Relaxed structures: W2GeSi3

A uniaxial stress strained W2GeSi3 along [001]. Positive strain is tensile. Indices refer to the conventional cell of the ordered crystal (Pm). On the tetragonal axes of the simpler crystal in which Si and Ge aren't told apart, [001] is of the type <331>. The atoms and the rest of the lattice relaxed, so that the only stress is the imposed one.

W2GeSi3 (Pm), -3% uniaxial strain along [001], relaxed in r2SCAN (VASP):
{"group": "Pm", "cell": {"a": 4.585, "b": 4.604, "c": 7.696, "beta": 90.22}, "sites": [["Ge", "1a", 0.003, 0, 0.6658], ["Ge", "1b", 0.2497, 0.5, 0.4152], ["Si", "1a", 0.4973, 0, 0.837], ["Si", "1a", 0.5023, 0, 0.1674], ["Si", "1a", 0.9934, 0, 0.3284], ["Si", "1b", 0.249, 0.5, 0.0802], ["Si", "1b", 0.7418, 0.5, 0.5852], ["Si", "1b", 0.7547, 0.5, 0.9181], ["W", "1a", 0.0006, 0, 0.0024], ["W", "1a", 0.504, 0, 0.4988], ["W", "1b", 0.2555, 0.5, 0.7538], ["W", "1b", 0.7487, 0.5, 0.2477]]}

W2GeSi3 (Pm), -3% uniaxial strain along [001], relaxed in PBEsol (VASP):
{"group": "Pm", "cell": {"a": 4.588, "b": 4.589, "c": 7.678, "beta": 90.01}, "sites": [["Ge", "1a", 0.0025, 0, 0.6658], ["Ge", "1b", 0.2494, 0.5, 0.4153], ["Si", "1a", 0.4977, 0, 0.8368], ["Si", "1a", 0.5019, 0, 0.1672], ["Si", "1a", 0.9939, 0, 0.3288], ["Si", "1b", 0.2494, 0.5, 0.0805], ["Si", "1b", 0.7424, 0.5, 0.5851], ["Si", "1b", 0.7543, 0.5, 0.9178], ["W", "1a", 0.0006, 0, 0.0024], ["W", "1a", 0.5039, 0, 0.4989], ["W", "1b", 0.2555, 0.5, 0.7537], ["W", "1b", 0.7486, 0.5, 0.2478]]}

W2GeSi3 (Pm), -1.5% uniaxial strain along [001], relaxed in r2SCAN (VASP):
{"group": "Pm", "cell": {"a": 4.574, "b": 4.595, "c": 7.815, "beta": 90.25}, "sites": [["Ge", "1a", 0.0031, 0, 0.6664], ["Ge", "1b", 0.2497, 0.5, 0.4156], ["Si", "1a", 0.4973, 0, 0.8369], ["Si", "1a", 0.5021, 0, 0.1679], ["Si", "1a", 0.9933, 0, 0.3277], ["Si", "1b", 0.2491, 0.5, 0.0796], ["Si", "1b", 0.7416, 0.5, 0.5849], ["Si", "1b", 0.7547, 0.5, 0.9186], ["W", "1a", 0.0006, 0, 0.0025], ["W", "1a", 0.5041, 0, 0.4986], ["W", "1b", 0.2557, 0.5, 0.754], ["W", "1b", 0.7487, 0.5, 0.2473]]}

W2GeSi3 (Pm), -1.5% uniaxial strain along [001], relaxed in PBEsol (VASP):
{"group": "Pm", "cell": {"a": 4.576, "b": 4.58, "c": 7.797, "beta": 90.02}, "sites": [["Ge", "1a", 0.0025, 0, 0.6663], ["Ge", "1b", 0.2492, 0.5, 0.4157], ["Si", "1a", 0.4978, 0, 0.8368], ["Si", "1a", 0.5016, 0, 0.1676], ["Si", "1a", 0.994, 0, 0.3281], ["Si", "1b", 0.2495, 0.5, 0.08], ["Si", "1b", 0.7423, 0.5, 0.5849], ["Si", "1b", 0.7542, 0.5, 0.9183], ["W", "1a", 0.0005, 0, 0.0024], ["W", "1a", 0.5041, 0, 0.4986], ["W", "1b", 0.2556, 0.5, 0.7539], ["W", "1b", 0.7486, 0.5, 0.2474]]}

W2GeSi3 (Pm), +1.5% uniaxial strain along [001], relaxed in r2SCAN (VASP):
{"group": "Pm", "cell": {"a": 4.552, "b": 4.578, "c": 8.053, "beta": 90.33}, "sites": [["Ge", "1a", 0.0036, 0, 0.6669], ["Ge", "1b", 0.2498, 0.5, 0.4161], ["Si", "1a", 0.4971, 0, 0.8374], ["Si", "1a", 0.5019, 0, 0.1686], ["Si", "1a", 0.9929, 0, 0.3263], ["Si", "1b", 0.2493, 0.5, 0.0787], ["Si", "1b", 0.7408, 0.5, 0.585], ["Si", "1b", 0.7549, 0.5, 0.9196], ["W", "1a", 0.0006, 0, 0.0026], ["W", "1a", 0.5046, 0, 0.498], ["W", "1b", 0.2561, 0.5, 0.7545], ["W", "1b", 0.7486, 0.5, 0.2465]]}

W2GeSi3 (Pm), +1.5% uniaxial strain along [001], relaxed in PBEsol (VASP):
{"group": "Pm", "cell": {"a": 4.553, "b": 4.561, "c": 8.034, "beta": 90.07}, "sites": [["Ge", "1a", 0.003, 0, 0.6667], ["Ge", "1b", 0.2492, 0.5, 0.4159], ["Si", "1a", 0.4977, 0, 0.8372], ["Si", "1a", 0.5013, 0, 0.1684], ["Si", "1a", 0.9937, 0, 0.3269], ["Si", "1b", 0.2498, 0.5, 0.0791], ["Si", "1b", 0.7416, 0.5, 0.585], ["Si", "1b", 0.7543, 0.5, 0.9192], ["W", "1a", 0.0005, 0, 0.0026], ["W", "1a", 0.5045, 0, 0.498], ["W", "1b", 0.256, 0.5, 0.7544], ["W", "1b", 0.7485, 0.5, 0.2466]]}

W2GeSi3 (Pm), +3% uniaxial strain along [001], relaxed in r2SCAN (VASP):
{"group": "Pm", "cell": {"a": 4.541, "b": 4.569, "c": 8.172, "beta": 90.38}, "sites": [["Ge", "1a", 0.0041, 0, 0.6668], ["Ge", "1b", 0.2499, 0.5, 0.416], ["Si", "1a", 0.4968, 0, 0.838], ["Si", "1a", 0.5017, 0, 0.1689], ["Si", "1a", 0.9927, 0, 0.3258], ["Si", "1b", 0.2493, 0.5, 0.0784], ["Si", "1b", 0.7402, 0.5, 0.5853], ["Si", "1b", 0.755, 0.5, 0.9199], ["W", "1a", 0.0006, 0, 0.0027], ["W", "1a", 0.5048, 0, 0.4975], ["W", "1b", 0.2563, 0.5, 0.7548], ["W", "1b", 0.7485, 0.5, 0.2459]]}

W2GeSi3 (Pm), +3% uniaxial strain along [001], relaxed in PBEsol (VASP):
{"group": "Pm", "cell": {"a": 4.542, "b": 4.552, "c": 8.153, "beta": 90.1}, "sites": [["Ge", "1a", 0.0034, 0, 0.6667], ["Ge", "1b", 0.2493, 0.5, 0.4158], ["Si", "1a", 0.4974, 0, 0.8378], ["Si", "1a", 0.5011, 0, 0.1686], ["Si", "1a", 0.9935, 0, 0.3264], ["Si", "1b", 0.2499, 0.5, 0.0788], ["Si", "1b", 0.7411, 0.5, 0.5854], ["Si", "1b", 0.7544, 0.5, 0.9195], ["W", "1a", 0.0005, 0, 0.0027], ["W", "1a", 0.5047, 0, 0.4976], ["W", "1b", 0.2562, 0.5, 0.7547], ["W", "1b", 0.7485, 0.5, 0.2461]]}

W2GeSi3 (Pm), +3% uniaxial strain along [001], other dimensions held, relaxed in r2SCAN (VASP):
{"group": "Pm", "cell": {"a": 4.563, "b": 4.586, "c": 8.172, "beta": 90.3}, "sites": [["Ge", "1a", 0.0043, 0, 0.6669], ["Ge", "1b", 0.2501, 0.5, 0.416], ["Si", "1a", 0.4965, 0, 0.8378], ["Si", "1a", 0.5021, 0, 0.1689], ["Si", "1a", 0.9923, 0, 0.3257], ["Si", "1b", 0.249, 0.5, 0.0783], ["Si", "1b", 0.7398, 0.5, 0.5852], ["Si", "1b", 0.7553, 0.5, 0.92], ["W", "1a", 0.0006, 0, 0.0027], ["W", "1a", 0.5049, 0, 0.4976], ["W", "1b", 0.2564, 0.5, 0.7549], ["W", "1b", 0.7486, 0.5, 0.246]]}

W2GeSi3 (Pm), +3% uniaxial strain along [001], other dimensions held, relaxed in PBEsol (VASP):
{"group": "Pm", "cell": {"a": 4.564, "b": 4.571, "c": 8.153, "beta": 90.05}, "sites": [["Ge", "1a", 0.0037, 0, 0.6668], ["Ge", "1b", 0.2496, 0.5, 0.4158], ["Si", "1a", 0.4972, 0, 0.8376], ["Si", "1a", 0.5014, 0, 0.1686], ["Si", "1a", 0.9931, 0, 0.3263], ["Si", "1b", 0.2496, 0.5, 0.0787], ["Si", "1b", 0.7407, 0.5, 0.5852], ["Si", "1b", 0.7547, 0.5, 0.9196], ["W", "1a", 0.0005, 0, 0.0027], ["W", "1a", 0.5048, 0, 0.4977], ["W", "1b", 0.2563, 0.5, 0.7547], ["W", "1b", 0.7485, 0.5, 0.2461]]}
